Relaxed structures: ZrPt12In3

In ZrPt12In3, one In atom in 6 (site 2 of 2) was replaced by Al, Ga or Cd. All runs used one cell of 32 atoms, in which the atoms and the lattice relaxed.

ZrPt12In3 (P4/mmm), relaxed in r2SCAN (our DFT code):
{"group": "P4/mmm", "cell": {"a": 4.019, "c": 16.037}, "sites": [["In", "1b", 0, 0, 0.5], ["In", "2g", 0, 0, 0.2518], ["Pt", "1c", 0.5, 0.5, 0], ["Pt", "1d", 0.5, 0.5, 0.5], ["Pt", "2h", 0.5, 0.5, 0.2495], ["Pt", "4i", 0, 0.5, 0.1232], ["Pt", "4i", 0, 0.5, 0.3752], ["Zr", "1a", 0, 0, 0]]}

ZrPt12In3 (P4/mmm), relaxed in PBEsol (our DFT code):
{"group": "P4/mmm", "cell": {"a": 3.996, "c": 15.954}, "sites": [["In", "1b", 0, 0, 0.5], ["In", "2g", 0, 0, 0.2516], ["Pt", "1c", 0.5, 0.5, 0], ["Pt", "1d", 0.5, 0.5, 0.5], ["Pt", "2h", 0.5, 0.5, 0.2493], ["Pt", "4i", 0, 0.5, 0.123], ["Pt", "4i", 0, 0.5, 0.3752], ["Zr", "1a", 0, 0, 0]]}

ZrPt12In3 (P4/mmm), relaxed in SOGGA (VASP):
{"group": "P4/mmm", "cell": {"a": 3.98, "c": 15.891}, "sites": [["In", "1b", 0, 0, 0.5], ["In", "2g", 0, 0, 0.2515], ["Pt", "1c", 0.5, 0.5, 0], ["Pt", "1d", 0.5, 0.5, 0.5], ["Pt", "2h", 0.5, 0.5, 0.2494], ["Pt", "4i", 0, 0.5, 0.1231], ["Pt", "4i", 0, 0.5, 0.3752], ["Zr", "1a", 0, 0, 0]]}

ZrPt12In3 (P4/mmm), relaxed in r2SCAN+SOC (our DFT code):
{"group": "P4/mmm", "cell": {"a": 4.018, "c": 16.025}, "sites": [["In", "1b", 0, 0, 0.5], ["In", "2g", 0, 0, 0.2517], ["Pt", "1c", 0.5, 0.5, 0], ["Pt", "1d", 0.5, 0.5, 0.5], ["Pt", "2h", 0.5, 0.5, 0.2493], ["Pt", "4i", 0, 0.5, 0.1232], ["Pt", "4i", 0, 0.5, 0.3752], ["Zr", "1a", 0, 0, 0]]}

Al substituting for In (site 2 of 2) in ZrPt12In3 (P4/mmm), 1 in 6, relaxed in r2SCAN (our DFT code):
{"group": "I4mm", "cell": {"a": 5.668, "c": 31.914}, "sites": [["Al", "2a", 0, 0, 0.1277], ["In", "2a", 0, 0, 0.2497], ["In", "2a", 0, 0, 0.3737], ["In", "2a", 0, 0, 0.6256], ["In", "2a", 0, 0, 0.7484], ["In", "2a", 0, 0, 0.8743], ["Pt", "4b", 0, 0.5, 0.0012], ["Pt", "4b", 0, 0.5, 0.1246], ["Pt", "4b", 0, 0.5, 0.2486], ["Pt", "4b", 0, 0.5, 0.3753], ["Pt", "8c", 0.2458, 0.2458, 0.1854], ["Pt", "8c", 0.246, 0.246, 0.0635], ["Pt", "8c", 0.2493, 0.2493, 0.4391], ["Pt", "8c", 0.2493, 0.2493, 0.8118], ["Zr", "2a", 0, 0, 0.0004], ["Zr", "2a", 0, 0, 0.5014]]}

Al substituting for In (site 2 of 2) in ZrPt12In3 (P4/mmm), 1 in 6, relaxed in PBEsol (our DFT code):
{"group": "I4mm", "cell": {"a": 5.636, "c": 31.749}, "sites": [["Al", "2a", 0, 0, 0.1273], ["In", "2a", 0, 0, 0.2497], ["In", "2a", 0, 0, 0.3739], ["In", "2a", 0, 0, 0.6255], ["In", "2a", 0, 0, 0.7484], ["In", "2a", 0, 0, 0.8745], ["Pt", "4b", 0, 0.5, 0.0011], ["Pt", "4b", 0, 0.5, 0.1246], ["Pt", "4b", 0, 0.5, 0.2487], ["Pt", "4b", 0, 0.5, 0.3754], ["Pt", "8c", 0.246, 0.246, 0.1855], ["Pt", "8c", 0.2463, 0.2463, 0.0633], ["Pt", "8c", 0.2493, 0.2493, 0.4391], ["Pt", "8c", 0.2493, 0.2493, 0.8119], ["Zr", "2a", 0, 0, 0.0004], ["Zr", "2a", 0, 0, 0.5013]]}

Al substituting for In (site 2 of 2) in ZrPt12In3 (P4/mmm), 1 in 6, relaxed in SOGGA (VASP):
{"group": "I4mm", "cell": {"a": 5.612, "c": 31.638}, "sites": [["Al", "2a", 0, 0, 0.1271], ["In", "2a", 0, 0, 0.2497], ["In", "2a", 0, 0, 0.374], ["In", "2a", 0, 0, 0.6255], ["In", "2a", 0, 0, 0.7484], ["In", "2a", 0, 0, 0.8745], ["Pt", "4b", 0, 0.5, 0.0011], ["Pt", "4b", 0, 0.5, 0.1246], ["Pt", "4b", 0, 0.5, 0.2488], ["Pt", "4b", 0, 0.5, 0.3753], ["Pt", "8c", 0.2461, 0.2461, 0.1856], ["Pt", "8c", 0.2464, 0.2464, 0.0633], ["Pt", "8c", 0.2493, 0.2493, 0.439], ["Pt", "8c", 0.2493, 0.2493, 0.8119], ["Zr", "2a", 0, 0, 0.0004], ["Zr", "2a", 0, 0, 0.5013]]}

Ga substituting for In (site 2 of 2) in ZrPt12In3 (P4/mmm), 1 in 6, relaxed in r2SCAN (our DFT code):
{"group": "I4mm", "cell": {"a": 5.67, "c": 31.944}, "sites": [["Ga", "2a", 0, 0, 0.1279], ["In", "2a", 0, 0, 0.2498], ["In", "2a", 0, 0, 0.3738], ["In", "2a", 0, 0, 0.6256], ["In", "2a", 0, 0, 0.7486], ["In", "2a", 0, 0, 0.8743], ["Pt", "4b", 0, 0.5, 0.001], ["Pt", "4b", 0, 0.5, 0.1245], ["Pt", "4b", 0, 0.5, 0.2489], ["Pt", "4b", 0, 0.5, 0.3753], ["Pt", "8c", 0.2469, 0.2469, 0.063], ["Pt", "8c", 0.247, 0.247, 0.1859], ["Pt", "8c", 0.2493, 0.2493, 0.439], ["Pt", "8c", 0.2494, 0.2494, 0.8119], ["Zr", "2a", 0, 0, 0.0001], ["Zr", "2a", 0, 0, 0.5015]]}

Ga substituting for In (site 2 of 2) in ZrPt12In3 (P4/mmm), 1 in 6, relaxed in PBEsol (our DFT code):
{"group": "I4mm", "cell": {"a": 5.639, "c": 31.765}, "sites": [["Ga", "2a", 0, 0, 0.1273], ["In", "2a", 0, 0, 0.2498], ["In", "2a", 0, 0, 0.3739], ["In", "2a", 0, 0, 0.6255], ["In", "2a", 0, 0, 0.7486], ["In", "2a", 0, 0, 0.8744], ["Pt", "4b", 0, 0.5, 0.001], ["Pt", "4b", 0, 0.5, 0.1245], ["Pt", "4b", 0, 0.5, 0.2489], ["Pt", "4b", 0, 0.5, 0.3753], ["Pt", "8c", 0.247, 0.247, 0.0629], ["Pt", "8c", 0.247, 0.247, 0.1859], ["Pt", "8c", 0.2493, 0.2493, 0.439], ["Pt", "8c", 0.2494, 0.2494, 0.8119], ["Zr", "2a", 0, 0, 0.0002], ["Zr", "2a", 0, 0, 0.5014]]}

Ga substituting for In (site 2 of 2) in ZrPt12In3 (P4/mmm), 1 in 6, relaxed in SOGGA (VASP):
{"group": "I4mm", "cell": {"a": 5.614, "c": 31.659}, "sites": [["Ga", "2a", 0, 0, 0.1271], ["In", "2a", 0, 0, 0.2498], ["In", "2a", 0, 0, 0.374], ["In", "2a", 0, 0, 0.6255], ["In", "2a", 0, 0, 0.7486], ["In", "2a", 0, 0, 0.8745], ["Pt", "4b", 0, 0.5, 0.0009], ["Pt", "4b", 0, 0.5, 0.1246], ["Pt", "4b", 0, 0.5, 0.2489], ["Pt", "4b", 0, 0.5, 0.3753], ["Pt", "8c", 0.247, 0.247, 0.063], ["Pt", "8c", 0.2471, 0.2471, 0.186], ["Pt", "8c", 0.2493, 0.2493, 0.439], ["Pt", "8c", 0.2494, 0.2494, 0.8119], ["Zr", "2a", 0, 0, 0.0002], ["Zr", "2a", 0, 0, 0.5014]]}

Cd substituting for In (site 2 of 2) in ZrPt12In3 (P4/mmm), 1 in 6, relaxed in r2SCAN (our DFT code):
{"group": "I4mm", "cell": {"a": 5.683, "c": 32.051}, "sites": [["Cd", "2a", 0, 0, 0.1254], ["In", "2a", 0, 0, 0.2496], ["In", "2a", 0, 0, 0.3742], ["In", "2a", 0, 0, 0.626], ["In", "2a", 0, 0, 0.7496], ["In", "2a", 0, 0, 0.874], ["Pt", "4b", 0, 0.5, 0.1249], ["Pt", "4b", 0, 0.5, 0.2501], ["Pt", "4b", 0, 0.5, 0.3753], ["Pt", "4b", 0, 0.5, 0.5], ["Pt", "8c", 0.2496, 0.2496, 0.5617], ["Pt", "8c", 0.2498, 0.2498, 0.9384], ["Pt", "8c", 0.2499, 0.2499, 0.6876], ["Pt", "8c", 0.2499, 0.2499, 0.3123], ["Zr", "2a", 0, 0, 0.0005], ["Zr", "2a", 0, 0, 0.5003]]}

Cd substituting for In (site 2 of 2) in ZrPt12In3 (P4/mmm), 1 in 6, relaxed in PBEsol (our DFT code):
{"group": "I4mm", "cell": {"a": 5.649, "c": 31.882}, "sites": [["Cd", "2a", 0, 0, 0.1253], ["In", "2a", 0, 0, 0.2496], ["In", "2a", 0, 0, 0.3743], ["In", "2a", 0, 0, 0.6258], ["In", "2a", 0, 0, 0.7495], ["In", "2a", 0, 0, 0.8741], ["Pt", "4b", 0, 0.5, 0], ["Pt", "4b", 0, 0.5, 0.1248], ["Pt", "4b", 0, 0.5, 0.25], ["Pt", "4b", 0, 0.5, 0.3753], ["Pt", "8c", 0.2497, 0.2497, 0.5616], ["Pt", "8c", 0.2499, 0.2499, 0.9386], ["Pt", "8c", 0.25, 0.25, 0.1875], ["Pt", "8c", 0.25, 0.25, 0.3123], ["Zr", "2a", 0, 0, 0.0005], ["Zr", "2a", 0, 0, 0.5003]]}

Cd substituting for In (site 2 of 2) in ZrPt12In3 (P4/mmm), 1 in 6, relaxed in SOGGA (VASP):
{"group": "I4mm", "cell": {"a": 5.627, "c": 31.764}, "sites": [["Cd", "2a", 0, 0, 0.1253], ["In", "2a", 0, 0, 0.2496], ["In", "2a", 0, 0, 0.3743], ["In", "2a", 0, 0, 0.6258], ["In", "2a", 0, 0, 0.7496], ["In", "2a", 0, 0, 0.8742], ["Pt", "4b", 0, 0.5, 0], ["Pt", "4b", 0, 0.5, 0.1249], ["Pt", "4b", 0, 0.5, 0.25], ["Pt", "4b", 0, 0.5, 0.3753], ["Pt", "8c", 0.2496, 0.2496, 0.5617], ["Pt", "8c", 0.2499, 0.2499, 0.9385], ["Pt", "8c", 0.2499, 0.2499, 0.6875], ["Pt", "8c", 0.25, 0.25, 0.3123], ["Zr", "2a", 0, 0, 0.0005], ["Zr", "2a", 0, 0, 0.5003]]}

Cd substituting for In (site 2 of 2) in ZrPt12In3 (P4/mmm), 1 in 6, relaxed in r2SCAN+SOC (our DFT code):
{"group": "I4mm", "cell": {"a": 5.68, "c": 32.035}, "sites": [["Cd", "2a", 0, 0, 0.1254], ["In", "2a", 0, 0, 0.2496], ["In", "2a", 0, 0, 0.3742], ["In", "2a", 0, 0, 0.6259], ["In", "2a", 0, 0, 0.7497], ["In", "2a", 0, 0, 0.874], ["Pt", "4b", 0, 0.5, 0.1248], ["Pt", "4b", 0, 0.5, 0.2501], ["Pt", "4b", 0, 0.5, 0.3754], ["Pt", "4b", 0, 0.5, 0.5], ["Pt", "8c", 0.2496, 0.2496, 0.5617], ["Pt", "8c", 0.2498, 0.2498, 0.9384], ["Pt", "8c", 0.2499, 0.2499, 0.6876], ["Pt", "8c", 0.2499, 0.2499, 0.3124], ["Zr", "2a", 0, 0, 0.0005], ["Zr", "2a", 0, 0, 0.5003]]}
